Computed properties of Mo4FeCoB4 (P4/m)

The starting structure is that of Mo2FeB2 (P4/mbm), with half of the Fe replaced by Co in one ordered arrangement.

Method
GPAW relaxed the cell in PBE, with GPAW's PBE PAW data sets, plane waves to 650 eV, Gaussian smearing of 0.1 eV. That geometry also served for LAK (VASP). A copy was also relaxed with the machine-learned potential PET-OMat-S.

Computing times, on virtual CPUs of a shared server
Method | k-points | One run
PBE (GPAW) | 5×5×9 | 2.7 min on 8 CPUs
LAK (VASP) | 5×5×9 | not given
PET-OMat-S | n/a | under 1 s on 1 CPU
One run is the wall time to compute the 10-atom cell from scratch, at fixed geometry with those k-points, plus any analysis of its bands, orbitals and charges, which differs between methods.

The density of states is a broadened average over interpolated bands, and can be 20% or more from the value at the Fermi level itself. Bulk Mo4FeCoB4 was computed with parallel spins. At its relaxed geometry under PBE, one antiparallel start ends about 25 meV per magnetic atom higher, and no other order was tried.

Structure
The crystal is tetragonal (P4/m). Its primitive cell in extended XYZ format, in Å:
10
Lattice="5.7228 0 0 0 5.7228 0 0 0 3.1826" pbc="T T T"
B 0.664 3.492 0
B 5.059 2.231 0
B 3.492 5.059 0
B 2.231 0.664 0
Fe 0 0 0
Co 2.861 2.861 0
Mo 3.879 1.016 1.591
Mo 1.844 4.707 1.591
Mo 1.016 1.844 1.591
Mo 4.707 3.879 1.591

Properties
Property | Method and value
Formation energy (eV/atom) | PBE gives −0.444, PET-OMat-S gives −0.427
Bulk modulus (GPa) | PET-OMat-S gives 276
Density of states within 0.4 eV of E_F (states/eV per atom) | PBE gives 0.63, LAK gives 0.49

Stability
At 0 K, PET-OMat-S finds no imaginary vibration in a supercell of 20 atoms.